Crystal record: Pd3Ru2NiSi3 (Pm)

Pd3Ru2NiSi3 was derived from Pd3Pt2NiGe3 (Pm; itself made from Pd2Ge by substitution) by replacing Ge by Si, then replacing Pt by Ru.

VASP relaxed the cell in PBEsol, with PBE PAW potentials (Si, Ni, Ru_pv, Pd), a 450 eV cutoff, Gaussian smearing of 0.1 eV. A copy was also relaxed with the machine-learned potential SevenNet-l3i5.

Computing times, on virtual CPUs of a shared Intel Xeon server
Method | k-points | One run
PBEsol (VASP) | 6×9×6 | 2 min on 2 CPUs
SevenNet-l3i5 | n/a | under 1 s on 1 CPU
One run is the wall time to compute the 9-atom cell from scratch, at fixed geometry with those k-points, plus any analysis of its bands, orbitals and charges, which differs between methods.

The properties listed below are for a state with no moment on Ni. The density of states is a broadened average over interpolated bands, and can be 20% or more from the value at the Fermi level itself.

The crystal is monoclinic (Pm). Its primitive cell in fractional coordinates:
a, b, c = 6.106, 3.708, 6.092 Å; α, β, γ = 90°, 120.24°, 90°
Ni 0.2487 0 0.2483
Si 0.6501 0 0.332
Si 0.3504 0 0.6559
Si 0.9861 0.5 0.9958
Pd 0.4023 0.5 0.0183
Pd 0.0287 0.5 0.4159
Pd 0.0065 0 0.7391
Ru 0.5774 0.5 0.5839
Ru 0.7498 0 0.0108

Method | Formation energy (eV/atom) | Volume per atom (Å³) | Bulk modulus (GPa) | Density of states at E_F (states/eV per atom)
PBEsol | −0.544 | 13.24 | n/a | 0.59
SevenNet-l3i5 | −0.559 | 13.71 | 217 | n/a

It has no band gap in PBEsol, and the states at the Fermi level are mainly Ru d and Pd d.

At 0 K, SevenNet-l3i5 finds no imaginary vibration in a supercell of 72 atoms.